Relaxed structures: Li2BaCaP2

One point defect at a time was put into Li2BaCaP2: P vacancy; Ca vacancy; Ar interstitial. The perfect cell has 54 atoms. Its lattice was held, and the atoms relaxed.

Li2BaCaP2 (P-3m1), relaxed in r2SCAN:
{"group": "P-3m1", "cell": {"a": 4.424, "c": 7.814}, "sites": [["Ba", "1a", 0, 0, 0], ["Ca", "1b", 0, 0, 0.5], ["Li", "2d", "1/3", "2/3", 0.6792], ["P", "2d", "1/3", "2/3", 0.2846]]}

A neutral P vacancy in Li2BaCaP2 (P-3m1), 54-atom cell, spin-polarized, relaxed in r2SCAN:
{"group": "R3m", "cell": {"a": 13.272, "c": 23.443}, "sites": [["Ba", "9b", 0.1056, 0.5528, 0.8903], ["Ba", "9b", 0.1085, 0.5542, 0.2229], ["Ba", "9b", 0.1097, 0.5548, 0.5554], ["Ca", "9b", 0.0999, 0.5499, 0.72], ["Ca", "9b", 0.1082, 0.2163, 0.7223], ["Ca", "9b", 0.1093, 0.2185, 0.3894], ["Li", "3a", 0, 0, 0.3239], ["Li", "3a", 0, 0, 0.6564], ["Li", "3a", 0, 0, 0.9959], ["Li", "9b", 0.2197, 0.4394, 0.7753], ["Li", "9b", 0.2202, 0.1101, 0.4537], ["Li", "9b", 0.2213, 0.4426, 0.4501], ["Li", "18c", 0.0028, 0.3354, 0.3296], ["P", "3a", 0, 0, 0.4629], ["P", "3a", 0, 0, 0.7952], ["P", "9b", 0.2206, 0.1103, 0.3158], ["P", "9b", 0.2211, 0.1105, 0.9874], ["P", "9b", 0.2219, 0.111, 0.6502], ["P", "18c", 0.0001, 0.3343, 0.7937]]}

A neutral P vacancy in Li2BaCaP2 (P-3m1), 54-atom cell, spin-polarized, relaxed in PBEsol:
{"group": "R3m", "cell": {"a": 13.158, "c": 23.035}, "sites": [["Ba", "9b", 0.1054, 0.5527, 0.8908], ["Ba", "9b", 0.1088, 0.5544, 0.2229], ["Ba", "9b", 0.1098, 0.5549, 0.5552], ["Ca", "9b", 0.1006, 0.5503, 0.7198], ["Ca", "9b", 0.109, 0.218, 0.7223], ["Ca", "9b", 0.1096, 0.2191, 0.3895], ["Li", "3a", 0, 0, 0.3254], ["Li", "3a", 0, 0, 0.6584], ["Li", "3a", 0, 0, 0.9951], ["Li", "9b", 0.2205, 0.1102, 0.4532], ["Li", "9b", 0.2209, 0.4419, 0.7763], ["Li", "9b", 0.2215, 0.443, 0.4495], ["Li", "18c", 0.0025, 0.3351, 0.3297], ["P", "3a", 0, 0, 0.4626], ["P", "3a", 0, 0, 0.7947], ["P", "9b", 0.2206, 0.1103, 0.3156], ["P", "9b", 0.2209, 0.1105, 0.9868], ["P", "9b", 0.2222, 0.1111, 0.6501], ["P", "18c", 0.0004, 0.3345, 0.7937]]}

A neutral Ca vacancy in Li2BaCaP2 (P-3m1), 54-atom cell, relaxed in r2SCAN:
{"group": "R-3m", "cell": {"a": 13.272, "c": 23.443}, "sites": [["Ba", "3b", 0, 0, 0.5], ["Ba", "6c", 0, 0, 0.1623], ["Ba", "18g", 0, 0.333, 0.5], ["Ca", "6c", 0, 0, 0.333], ["Ca", "18f", 0, 0.3311, 0], ["Li", "18h", 0.0905, 0.181, 0.0429], ["Li", "18h", 0.1099, 0.2198, 0.7262], ["Li", "18h", 0.111, 0.5555, 0.0579], ["P", "18h", 0.1026, 0.5513, 0.594], ["P", "18h", 0.1101, 0.2202, 0.5959], ["P", "18h", 0.1111, 0.2222, 0.262]]}

A neutral Ca vacancy in Li2BaCaP2 (P-3m1), 54-atom cell, relaxed in PBEsol:
{"group": "R-3m", "cell": {"a": 13.158, "c": 23.035}, "sites": [["Ba", "3b", 0, 0, 0.5], ["Ba", "6c", 0, 0, 0.1625], ["Ba", "18g", 0, 0.333, 0.5], ["Ca", "6c", 0, 0, 0.3331], ["Ca", "18f", 0, 0.3309, 0], ["Li", "18h", 0.0912, 0.1824, 0.0433], ["Li", "18h", 0.1099, 0.2197, 0.7259], ["Li", "18h", 0.1109, 0.5554, 0.0574], ["P", "18h", 0.1025, 0.5512, 0.5932], ["P", "18h", 0.1106, 0.2212, 0.5959], ["P", "18h", 0.1111, 0.5556, 0.9289]]}

A neutral Ar interstitial in Li2BaCaP2 (P-3m1), 54-atom cell, relaxed in r2SCAN:
{"group": "R3m", "cell": {"a": 13.272, "c": 23.443}, "sites": [["Ar", "3a", 0, 0, 0.0895], ["Ba", "9b", 0.2087, 0.4174, 0.7808], ["Ba", "9b", 0.2207, 0.1103, 0.7796], ["Ba", "9b", 0.2218, 0.4436, 0.1098], ["Ca", "9b", 0.218, 0.436, 0.6121], ["Ca", "9b", 0.2184, 0.1092, 0.2793], ["Ca", "9b", 0.221, 0.1105, 0.6112], ["Li", "3a", 0, 0, 0.3367], ["Li", "3a", 0, 0, 0.6719], ["Li", "3a", 0, 0, 0.9888], ["Li", "9b", 0.1097, 0.2194, 0.5477], ["Li", "9b", 0.1104, 0.2208, 0.8941], ["Li", "9b", 0.111, 0.222, 0.2174], ["Li", "18c", 0.0012, 0.3316, 0.3375], ["P", "3a", 0, 0, 0.2201], ["P", "3a", 0, 0, 0.5389], ["P", "3a", 0, 0, 0.8743], ["P", "9b", 0.104, 0.552, 0.6782], ["P", "9b", 0.1082, 0.5541, 0.0193], ["P", "9b", 0.1098, 0.2196, 0.6836], ["P", "18c", 0.0001, 0.332, 0.5397]]}

A neutral Ar interstitial in Li2BaCaP2 (P-3m1), 54-atom cell, relaxed in PBEsol:
{"group": "R3m", "cell": {"a": 13.158, "c": 23.035}, "sites": [["Ar", "3a", 0, 0, 0.4231], ["Ba", "9b", 0.2087, 0.4173, 0.1128], ["Ba", "9b", 0.2206, 0.1103, 0.1117], ["Ba", "9b", 0.2217, 0.4434, 0.4424], ["Ca", "9b", 0.2183, 0.1092, 0.6117], ["Ca", "9b", 0.2185, 0.437, 0.9444], ["Ca", "9b", 0.2216, 0.1108, 0.9434], ["Li", "3a", 0, 0, 0.0029], ["Li", "3a", 0, 0, 0.3216], ["Li", "3a", 0, 0, 0.6701], ["Li", "9b", 0.1099, 0.2197, 0.8809], ["Li", "9b", 0.1105, 0.2209, 0.2259], ["Li", "9b", 0.1109, 0.2218, 0.5496], ["Li", "18c", 0.0011, 0.3318, 0.6694], ["P", "3a", 0, 0, 0.206], ["P", "3a", 0, 0, 0.553], ["P", "3a", 0, 0, 0.8712], ["P", "9b", 0.1047, 0.5524, 0.0113], ["P", "9b", 0.1084, 0.5542, 0.352], ["P", "9b", 0.1097, 0.2195, 0.0156], ["P", "18c", 0.0002, 0.3325, 0.8722]]}
